Relaxed structures: CaHgSn

Films of CaHgSn with (10-10) faces were cut to different thicknesses. Each has the bulk's composition, and bare surfaces. The in-plane lattice was held at the bulk's, and all atoms relaxed.

CaHgSn (P63mc), relaxed in r2SCAN:
{"group": "P6_3mc", "cell": {"a": 4.833, "c": 7.809}, "sites": [["Ca", "2a", 0, 0, 0.0007], ["Hg", "2b", "1/3", "2/3", 0.1861], ["Sn", "2b", "1/3", "2/3", 0.7878]]}

CaHgSn (P63mc), relaxed in PBEsol:
{"group": "P6_3mc", "cell": {"a": 4.805, "c": 7.652}, "sites": [["Ca", "2a", 0, 0, 0.0002], ["Hg", "2b", "1/3", "2/3", 0.1875], ["Sn", "2b", "1/3", "2/3", 0.7869]]}

The (10-10) surface of CaHgSn (P63mc), 4.2 Å film, relaxed in r2SCAN:
6
Lattice="4.8329 0 0 0 7.8099 0 0 0 15.7745" pbc="T T F"
Sn 0 5.399 6.536
Hg 0 2.626 6.757
Ca 2.416 7.792 7.276
Ca 2.416 3.888 8.499
Hg 0 6.531 9.018
Sn 0 1.494 9.238

The (10-10) surface of CaHgSn (P63mc), 4.2 Å film, relaxed in PBEsol:
6
Lattice="4.8055 0 0 0 7.6522 0 0 0 15.7745" pbc="T T F"
Sn 0 5.282 6.467
Hg 0 2.543 6.805
Ca 2.403 0.022 7.268
Ca 2.403 3.848 8.506
Hg 0 6.369 8.97
Sn 0 1.456 9.307

The (10-10) surface of CaHgSn (P63mc), 8.3 Å film, relaxed in r2SCAN:
12
Lattice="4.8329 0 0 0 7.8099 0 0 0 19.9363" pbc="T T F"
Sn 0 5.725 6.367
Hg 0 2.912 6.457
Ca 2.416 7.598 7.624
Ca 2.416 3.967 8.081
Sn 0 1.488 9.007
Hg 0 6.041 9.249
Hg 2.416 2.136 10.687
Sn 2.416 5.392 10.929
Ca 0 0.062 11.855
Ca 0 3.693 12.312
Hg 2.416 6.817 13.48
Sn 2.416 1.821 13.57

The (10-10) surface of CaHgSn (P63mc), 8.3 Å film, relaxed in PBEsol:
12
Lattice="4.8055 0 0 0 7.6522 0 0 0 19.9363" pbc="T T F"
Sn 0 5.598 6.366
Hg 0 2.752 6.456
Ca 2.403 7.509 7.611
Ca 2.403 3.871 8.034
Sn 0 1.481 9.089
Hg 0 5.961 9.229
Hg 2.403 2.135 10.708
Sn 2.403 5.307 10.847
Ca 0 0.045 11.902
Ca 0 3.683 12.325
Hg 2.403 6.578 13.481
Sn 2.403 1.772 13.57

The (10-10) surface of CaHgSn (P63mc), 12.5 Å film, relaxed in r2SCAN:
18
Lattice="4.8329 0 0 0 7.8099 0 0 0 24.098" pbc="T T F"
Sn 0 5.736 6.296
Hg 0 2.88 6.545
Ca 2.416 7.694 7.552
Ca 2.416 4.083 7.973
Sn 0 1.459 9.119
Hg 0 6.157 9.172
Hg 2.416 2.344 10.536
Sn 2.416 5.533 10.756
Ca 0 3.758 12.042
Ca 0 7.663 12.056
Sn 2.416 1.629 13.342
Hg 2.416 6.249 13.562
Hg 0 2.252 14.926
Sn 0 5.364 14.979
Ca 2.416 0.178 16.125
Ca 2.416 3.789 16.546
Hg 0 6.785 17.553
Sn 0 1.831 17.802

The (10-10) surface of CaHgSn (P63mc), 12.5 Å film, relaxed in PBEsol:
18
Lattice="4.8055 0 0 0 7.6522 0 0 0 24.098" pbc="T T F"
Sn 0 5.629 6.332
Hg 0 2.761 6.556
Ca 2.403 7.585 7.561
Ca 2.403 3.986 7.977
Sn 0 1.429 9.169
Hg 0 6.031 9.188
Hg 2.403 2.286 10.556
Sn 2.403 5.441 10.742
Ca 0 3.697 12.027
Ca 0 7.524 12.071
Sn 2.403 1.615 13.356
Hg 2.403 6.112 13.542
Hg 0 2.205 14.91
Sn 0 5.256 14.929
Ca 2.403 0.159 16.121
Ca 2.403 3.758 16.537
Hg 0 6.587 17.542
Sn 0 1.802 17.766

The (10-10) surface of CaHgSn (P63mc), 16.6 Å film, relaxed in r2SCAN:
24
Lattice="4.8329 0 0 0 7.8099 0 0 0 28.2598" pbc="T T F"
Sn 0 5.762 6.277
Hg 0 2.917 6.535
Ca 2.416 7.708 7.538
Ca 2.416 4.092 7.987
Sn 0 1.488 9.102
Hg 0 6.178 9.149
Hg 2.416 2.323 10.566
Sn 2.416 5.577 10.727
Ca 0 3.807 11.962
Ca 0 7.716 12.006
Sn 2.416 1.583 13.408
Hg 2.416 6.312 13.496
Hg 0 2.407 14.764
Sn 0 5.487 14.852
Ca 2.416 3.811 16.254
Ca 2.416 7.712 16.298
Sn 0 1.672 17.533
Hg 0 6.228 17.693
Hg 2.416 2.273 19.111
Sn 2.416 5.393 19.158
Ca 0 0.187 20.273
Ca 0 3.803 20.721
Hg 2.416 6.822 21.725
Sn 2.416 1.857 21.983

The (10-10) surface of CaHgSn (P63mc), 16.6 Å film, relaxed in PBEsol:
24
Lattice="4.8055 0 0 0 7.6522 0 0 0 28.2598" pbc="T T F"
Sn 0 5.655 6.322
Hg 0 2.793 6.555
Ca 2.403 7.605 7.56
Ca 2.403 3.999 7.989
Sn 0 1.461 9.165
Hg 0 6.053 9.175
Hg 2.403 2.287 10.591
Sn 2.403 5.468 10.724
Ca 0 3.741 11.987
Ca 0 7.566 12.031
Sn 2.403 1.555 13.412
Hg 2.403 6.16 13.487
Hg 0 2.334 14.773
Sn 0 5.381 14.847
Ca 2.403 3.74 16.229
Ca 2.403 7.567 16.273
Sn 0 1.642 17.535
Hg 0 6.113 17.668
Hg 2.403 2.227 19.085
Sn 2.403 5.287 19.095
Ca 0 0.173 20.271
Ca 0 3.779 20.7
Hg 2.403 6.619 21.705
Sn 2.403 1.829 21.937
